Hf2Ti4In2C (I4/mmm)

The starting structure is a calculated one from the Alexandria database (agm004566760).

How was it computed?
r2SCAN: meta-GGA DFT (our DFT code), gave the structure
HSE06: hybrid DFT (our DFT code), at the r2SCAN geometry
PBEsol: plane-wave DFT (our DFT code), relaxed for itself
PET-OMAD-S: machine-learned potential, relaxed for itself

Computing times, on virtual CPUs of a shared AMD EPYC server
Method | k-points | One run
r2SCAN (our DFT code) | 7×7×7 | 74 s on 1 CPU
r2SCAN (VASP) | 7×7×7 | not given
PBEsol (our DFT code) | 7×7×7 | 52 s on 1 CPU
r2SCAN+SOC (our DFT code) | 7×7×7 | 66 s on 2 CPUs
HSE06 (our DFT code) | 7×7×7 | 60 s on 8 CPUs
PET-OMAD-S | n/a | under 1 s on 1 CPU
One run is the wall time to compute the 9-atom cell from scratch, at fixed geometry with those k-points, plus any analysis of its bands, orbitals and charges, which differs between methods.

The formation energy's elemental references include diamond-cubic C. HSE06 tends to make a metal's bands too wide and its moments too large, so a GGA is often nearer to measurement. The density of states is a broadened average over interpolated bands, and can be 20% or more from the value at the Fermi level itself.

Where are the atoms?
Tetragonal, I4/mmm (No. 139), with a = 6.231 Å, c = 8.147 Å
C 2a (0, 0, 0)
Ti 8h (0.239, 0.239, 0)
In 4d (0, 1/2, 1/4)
Hf 4e (0, 0, 0.278)

What does the calculation predict?
Formation energy (eV/atom): r2SCAN gives −0.401, PBEsol gives −0.368, PET-OMAD-S gives −0.390
Volume per atom (Å³): r2SCAN gives 17.57, PBEsol gives 17.14, PET-OMAD-S gives 17.13
Bulk modulus (GPa): PET-OMAD-S gives 120
Density of states at E_F (states/eV per atom): r2SCAN gives 0.89, HSE06 gives 0.55, PBEsol gives 1.10
Highest phonon at Γ (cm⁻¹): PBEsol gives 596, PET-OMAD-S gives 610

It has no band gap in r2SCAN, and the states at the Fermi level are mainly Ti d. It has none in HSE06 either.

What is known of its stability?
At 0 K, PBEsol finds it unstable, with imaginary vibration at the zone centre (down to 79i cm⁻¹).